Relaxed structures: In3GaP4

In In3GaP4, every P atom was replaced by N or As. Each began in the structure of In3GaP4, and the atoms and the lattice relaxed within its symmetry.

In3GaP4 (P-4m2), relaxed in PBEsol (VASP):
{"group": "P-4m2", "cell": {"a": 4.073, "c": 11.568}, "sites": [["Ga", "1b", 0.5, 0.5, 0], ["In", "1c", 0.5, 0.5, 0.5], ["In", "2e", 0, 0, 0.2407], ["P", "2g", 0, 0.5, 0.1101], ["P", "2g", 0, 0.5, 0.6297]]}

In3GaP4 (P-4m2), relaxed in LDA (ABINIT):
{"group": "P-4m2", "cell": {"a": 4.036, "c": 11.459}, "sites": [["Ga", "1b", 0.5, 0.5, 0], ["In", "1c", 0.5, 0.5, 0.5], ["In", "2e", 0, 0, 0.2407], ["P", "2g", 0, 0.5, 0.1101], ["P", "2g", 0, 0.5, 0.6297]]}

In3GaN4 (P-4m2), relaxed in LDA (ABINIT):
{"group": "P-4m2", "cell": {"a": 3.394, "c": 9.689}, "sites": [["Ga", "1b", 0.5, 0.5, 0], ["In", "1c", 0.5, 0.5, 0.5], ["In", "2e", 0, 0, 0.2361], ["N", "2g", 0, 0.5, 0.1035], ["N", "2g", 0, 0.5, 0.632]]}

In3GaAs4 (P-4m2), relaxed in PBEsol (VASP):
{"group": "P-4m2", "cell": {"a": 4.23, "c": 11.994}, "sites": [["As", "2g", 0, 0.5, 0.1111], ["As", "2g", 0, 0.5, 0.6294], ["Ga", "1b", 0.5, 0.5, 0], ["In", "1c", 0.5, 0.5, 0.5], ["In", "2e", 0, 0, 0.2413]]}

In3GaAs4 (P-4m2), relaxed in LDA (ABINIT):
{"group": "P-4m2", "cell": {"a": 4.184, "c": 11.859}, "sites": [["As", "2g", 0, 0.5, 0.111], ["As", "2g", 0, 0.5, 0.6294], ["Ga", "1b", 0.5, 0.5, 0], ["In", "1c", 0.5, 0.5, 0.5], ["In", "2e", 0, 0, 0.2413]]}

In3GaAs4 (P-4m2), held on the lattice of In3GaP4, relaxed in PBEsol (VASP):
{"group": "P-4m2", "cell": {"a": 4.073, "c": 11.568}, "sites": [["As", "2g", 0, 0.5, 0.1099], ["As", "2g", 0, 0.5, 0.6297], ["Ga", "1b", 0.5, 0.5, 0], ["In", "1c", 0.5, 0.5, 0.5], ["In", "2e", 0, 0, 0.2406]]}

In3GaAs4 (P-4m2), held on the lattice of In3GaP4, relaxed in LDA (ABINIT):
{"group": "P-4m2", "cell": {"a": 4.036, "c": 11.459}, "sites": [["As", "2g", 0, 0.5, 0.1099], ["As", "2g", 0, 0.5, 0.6297], ["Ga", "1b", 0.5, 0.5, 0], ["In", "1c", 0.5, 0.5, 0.5], ["In", "2e", 0, 0, 0.2406]]}
